Relaxed structures: TiCu

In TiCu, every Ti atom was replaced by Al, Nb or Ta. Each began in the structure of TiCu, and the atoms and the lattice relaxed within its symmetry.

TiCu (P-6m2), unstable to distortion according to a learned potential, relaxed in LDA:
{"group": "P-6m2", "cell": {"a": 2.606, "c": 4.481}, "sites": [["Cu", "1e", "2/3", "1/3", 0], ["Ti", "1b", 0, 0, 0.5]]}

AlCu (P-6m2), relaxed in LDA:
{"group": "P-6m2", "cell": {"a": 2.731, "c": 3.968}, "sites": [["Al", "1b", 0, 0, 0.5], ["Cu", "1e", "2/3", "1/3", 0]]}

AlCu (P-6m2), held on the lattice of TiCu, relaxed in LDA:
{"group": "P-6m2", "cell": {"a": 2.606, "c": 4.481}, "sites": [["Al", "1b", 0, 0, 0.5], ["Cu", "1e", "2/3", "1/3", 0]]}
